Relaxed structures: HfTi6Sn4

One point defect at a time was put into HfTi6Sn4: Hf vacancy; Ti-on-Hf antisite. The perfect cell has 44 atoms. Its lattice was held, and the atoms relaxed.

A neutral Hf vacancy in HfTi6Sn4 (R-3m), 44-atom cell, relaxed in r2SCAN:
{"group": "R-3m", "cell": {"a": 11.387, "c": 22.484}, "sites": [["Hf", "9e", 0, 0.5, 0], ["Sn", "6c", 0, 0, 0.1067], ["Sn", "6c", 0, 0, 0.3288], ["Sn", "18h", 0.0015, 0.5008, 0.1257], ["Sn", "18h", 0.0102, 0.5051, 0.3338], ["Ti", "18h", 0.0807, 0.1613, 0.5616], ["Ti", "18h", 0.0844, 0.1689, 0.7796], ["Ti", "36i", 0.0012, 0.2529, 0.8949]]}

A neutral Hf vacancy in HfTi6Sn4 (R-3m), 44-atom cell, relaxed in PBEsol:
{"group": "R-3m", "cell": {"a": 11.261, "c": 22.374}, "sites": [["Hf", "9e", 0, 0.5, 0], ["Sn", "6c", 0, 0, 0.1047], ["Sn", "6c", 0, 0, 0.3288], ["Sn", "18h", 0.0015, 0.5008, 0.1256], ["Sn", "18h", 0.0071, 0.5036, 0.3336], ["Ti", "18h", 0.0806, 0.1612, 0.5618], ["Ti", "18h", 0.0843, 0.1687, 0.779], ["Ti", "36i", 0.0023, 0.2538, 0.8944]]}

A neutral Ti-on-Hf antisite in HfTi6Sn4 (R-3m), 44-atom cell, relaxed in r2SCAN:
{"group": "R-3m", "cell": {"a": 11.387, "c": 22.484}, "sites": [["Hf", "9e", 0, 0.5, 0], ["Sn", "6c", 0, 0, 0.1213], ["Sn", "6c", 0, 0, 0.3313], ["Sn", "18h", 0.0001, 0.5, 0.6675], ["Sn", "18h", 0.0005, 0.5002, 0.125], ["Ti", "3a", 0, 0, 0], ["Ti", "18h", 0.0813, 0.1626, 0.5607], ["Ti", "18h", 0.0853, 0.1707, 0.7746], ["Ti", "36i", 0.0034, 0.2524, 0.8937]]}

A neutral Ti-on-Hf antisite in HfTi6Sn4 (R-3m), 44-atom cell, relaxed in PBEsol:
{"group": "R-3m", "cell": {"a": 11.261, "c": 22.374}, "sites": [["Hf", "9e", 0, 0.5, 0], ["Sn", "6c", 0, 0, 0.1215], ["Sn", "6c", 0, 0, 0.3312], ["Sn", "18h", 0.0004, 0.5002, 0.6677], ["Sn", "18h", 0.0004, 0.5002, 0.1252], ["Ti", "3a", 0, 0, 0], ["Ti", "18h", 0.0811, 0.1621, 0.561], ["Ti", "18h", 0.0856, 0.1711, 0.7742], ["Ti", "36i", 0.004, 0.2527, 0.894]]}
